Y4Zr4Pb3Sb (I4mm)

This crystal was built from YZrBi (P4/nmm) by replacing Bi by Pb, then replacing 25% of the Pb by Sb in an ordered pattern.

We optimised the atoms and lattice with plane-wave r2SCAN, keeping the symmetry. For comparison we relaxed it with the hybrid HSE06, PBEsol and the machine-learned potential PET-MAD-S 1.6.

Computing times, on virtual CPUs of a shared Intel Xeon server
Method | k-points | One run
r2SCAN | 5×5×5 | 3.5 min on 1 CPU
PBEsol | 5×5×5 | 2.7 min on 1 CPU
HSE06 | 5×5×5 | 2.4 min on 8 CPUs
HSE12s | 5×5×5 | 4.1 min on 8 CPUs
PET-MAD-S 1.6 | n/a | under 1 s on 1 CPU
One run is the wall time to compute the 12-atom cell from scratch, at fixed geometry with those k-points, plus any analysis of its bands, orbitals and charges, which differs between methods.

HSE06 tends to make a metal's bands too wide and its moments too large, so a GGA is often nearer to measurement. The density of states is a broadened average over interpolated bands, and can be 20% or more from the value at the Fermi level itself.

The crystal is tetragonal (I4mm). Its primitive cell in extended XYZ format, in Å:
12
Lattice="-4.3932 4.3932 0 -4.3932 -4.3932 0 4.3932 0 8.2704" pbc="T T T"
Y -6.59 0 2.818
Y -2.197 0 2.8
Y 0 2.197 5.47
Y 0 -2.197 5.47
Zr -4.393 0 8.258
Zr 0 0 8.258
Zr -2.197 2.196 8.258
Zr -2.197 -2.196 8.258
Sb 2.197 0 6.082
Pb -2.197 0 6.011
Pb -4.393 -2.197 2.239
Pb -4.393 2.197 2.239

Property | Method and value
Formation energy (eV/atom) | r2SCAN gives −0.684, HSE06 gives −0.681, PBEsol gives −0.590, PET-MAD-S 1.6 gives −0.684
Volume per atom (Å³) | r2SCAN gives 26.60, HSE06 gives 26.45, PBEsol gives 25.62, PET-MAD-S 1.6 gives 26.76
Bulk modulus (GPa) | PET-MAD-S 1.6 gives 64
Density of states within 0.4 eV of E_F (states/eV per atom) | r2SCAN gives 0.71, HSE06 gives 0.56, PBEsol gives 0.84

It has no band gap in r2SCAN, and the states at the Fermi level are mainly Zr d and Y d. It has none in HSE06 or HSE12s either.

At 0 K, r2SCAN finds no imaginary vibration at the zone centre.